Orthorhombic Ti4Pt2SiGe3 from first principles

This crystal was modelled from Ti2PtSi2 (P4/mbm) by replacing 75% of the Si by Ge in an ordered pattern.

We optimised the atoms and lattice with plane-wave r2SCAN, keeping the symmetry. For comparison we relaxed it with the machine-learned potential PET-MAD-S 1.6.

Computing times, on virtual CPUs of a shared AMD EPYC server
Method | k-points | One run
r2SCAN | 5×5×8 | 85 s on 1 CPU
PET-MAD-S 1.6 | n/a | under 1 s on 1 CPU
One run is the wall time to compute the 10-atom cell from scratch, at fixed geometry with those k-points, plus any analysis of its bands, orbitals and charges, which differs between methods.

The density of states is a broadened average over interpolated bands, and can be 20% or more from the value at the Fermi level itself.

{"space_group": "Amm2 (No. 38)", "abc_angstrom": [3.825, 8.962, 9.019], "angles": [90, 90, 90], "sites": [["Si", "2b", 0.5, 0, 0.8679], ["Ge", "2b", 0.5, 0, 0.1326], ["Ge", "4e", 0.5, 0.135, 0.4988], ["Ti", "2a", 0, 0, 0.6734], ["Ti", "2a", 0, 0, 0.3301], ["Ti", "4d", 0, 0.3338, 0.4975], ["Pt", "4e", 0.5, 0.2585, 0.2518]]}

At 0 K, PBEsol in a DFT program finds no imaginary vibration at the zone centre.

Property | r2SCAN | PET-MAD-S 1.6
Formation energy (eV/atom) | −0.758 | −0.762
Volume per atom (Å³) | 15.46 | 15.59
Bulk modulus (GPa) | 165 | 142
Density of states within 0.4 eV of E_F (states/eV per atom) | 0.63 | n/a
Shear modulus (GPa) | 85 | 70
Debye temperature from elasticity (K) | 411 | 375

It has no band gap in r2SCAN, and the states at the Fermi level are mainly Ti d.